Monoclinic GeSe2O8 from first principles

This crystal was built from GeS2O8 (C2/m) by replacing S by Se.

We optimised the atoms and lattice with plane-wave r2SCAN+D3(BJ) in our DFT code, keeping the symmetry. We then ran the hybrid DSH+SOC (our DFT code) on the result. For comparison we relaxed it with the hybrid HSE06+D3 (VASP) and rVV10 (our DFT code).

Computing times, on virtual CPUs of a shared AMD EPYC server
Method | k-points | One run
r2SCAN+D3(BJ) (our DFT code) | 4×4×5 | 31 s on 1 CPU
r2SCAN+D3(BJ) (VASP) | 4×4×5 | not given
rVV10 (our DFT code) | 4×4×5 | 32 s on 1 CPU
r2SCAN+rVV10 (our DFT code) | 4×4×5 | 35 s on 1 CPU
HSE06+D3 (VASP) | 2×2×3 | not given
DSH+SOC (our DFT code) | 3×3×3 | 5.8 min on 2 CPUs
One run is the wall time to compute the 11-atom cell from scratch, at fixed geometry with those k-points, plus any analysis of its bands, orbitals and charges, which differs between methods. One run of DSH+SOC (our DFT code) leaves out the run for its permittivity. Semilocal runs correct the energies, forces and stresses of HSE06+D3 (VASP) for a coarse k-mesh, and a single run's time leaves them out.

HSE06+D3 (VASP): In tests on layered crystals, this functional mostly had a layer's own lattice within 1%, but put the layers 2 to 3% too far apart. DSH is the doubly screened hybrid on PBE, with full exact exchange at short range, a share 1/ε∞ at long range, and a range that follows from the valence electrons' density. By the cell's electronic permittivity in r2SCAN, 1/ε∞ is 34.8%. The HSE06+D3 k-mesh is coarse, which can put its gap about 0.1 eV off.

Band gap (eV): r2SCAN+D3(BJ) gives 3.48, HSE06+D3 gives 4.85, rVV10 gives 2.17, DSH+SOC gives 7.19
Formation energy (eV/atom): r2SCAN+D3(BJ) gives −0.759, rVV10 gives −0.705
Volume per atom (Å³): r2SCAN+D3(BJ) gives 13.83, HSE06+D3 gives 14.75, rVV10 gives 14.09
Bulk modulus (GPa): rVV10 gives 21
Harmonic-mean electron mass (m_e): r2SCAN+D3(BJ) gives 0.562, rVV10 gives 0.501
Harmonic-mean hole mass (m_e): rVV10 gives 3.77
Shear modulus (GPa): rVV10 gives 11

In r2SCAN+D3(BJ) the gap is indirect; the valence edge is mainly O p. The machine-learned potential MACE-MPA-0+D3(BJ) has no result, as it relaxes the crystal to another structure.

At 0 K, r2SCAN+D3(BJ) finds no imaginary vibration at the zone centre.

Monoclinic, C2/m (No. 12), with a = 9.346 Å, b = 7.076 Å, c = 4.654 Å, β = 98.7°
O 4i (0.167, 0, 0.300), 4i (0.628, 0, 0.244), 8j (0.396, 0.327, 0.202)
Se 4i (0.203, 0, 0.661)
Ge 2a (0, 0, 0)

Ge has 6 O at 1.90 to 1.93 Å; Se has 4 O at 1.58 to 1.71 Å.